Crystal record: Al3P2As (Cc)

Al3P2As was derived from In3P2As (Imm2; itself made from InP by substitution) by replacing In by Al, then rearranging the P and As atoms into a pattern of space group Cc.

The geometry is from PBEsol (our DFT code, 420 eV cutoff) under symmetry constraints. Single-point runs followed with the hybrid PBE0 (VASP). Values from the machine-learned potential PET-MAD-S 1.6 follow a separate relaxation.

Computing times, on virtual CPUs of a shared Intel Xeon (Granite Rapids) server
Method | k-points | One run
PBEsol (our DFT code) | 5×4×5 | 2.1 min on 1 CPU
r2SCAN+rVV10 (VASP) | 5×4×5 | not given
PBE0 (VASP) | 3×2×3 | not given
PET-MAD-S 1.6 | n/a | under 1 s on 1 CPU
One run is the wall time to compute the 12-atom cell from scratch, at fixed geometry with those k-points, plus any analysis of its bands, orbitals and charges, which differs between methods.

The PBE0 k-mesh misses a band edge, which was reached by a step of 0.32 eV along the PBEsol bands. The formation energy's elemental references include orthorhombic P.

The crystal is monoclinic (Cc). Its primitive cell in POSCAR format:
Al3P2As
1.0
-3.9157 -0.0006 -5.5351
-3.915 -0.0006 5.5346
-1.9587 5.8728 -2.7676
P As Al
4 2 6
Direct
0.5437 0.1256 0.6615
0.0401 0.6256 0.6686
0.7096 0.6254 0.331
0.8755 0.1254 0.9991
0.2077 0.1248 0.3338
0.3764 0.6248 0.9963
0.6745 0.4977 0.6561
0.1655 0.9977 0.6741
0.5104 0.0063 0.9892
0.9922 0.4969 0.999
0.8262 0.9969 0.3311
0.3345 0.5063 0.3409

At 0 K, PBEsol finds no imaginary vibration at the zone centre.

Property | PBEsol | PBE0 | PET-MAD-S 1.6
Band gap (eV) | 1.38 | 2.90 | n/a
Formation energy (eV/atom) | −0.529 | n/a | −0.693
Volume per atom (Å³) | 21.21 | n/a | 21.29
Bulk modulus (GPa) | 82 | n/a | 75
Harmonic-mean hole mass (m_e) | 0.31 | n/a | n/a
Shear modulus (GPa) | 44 | n/a | 45

In PBEsol the gap is indirect; the valence edge is mainly P p and As p.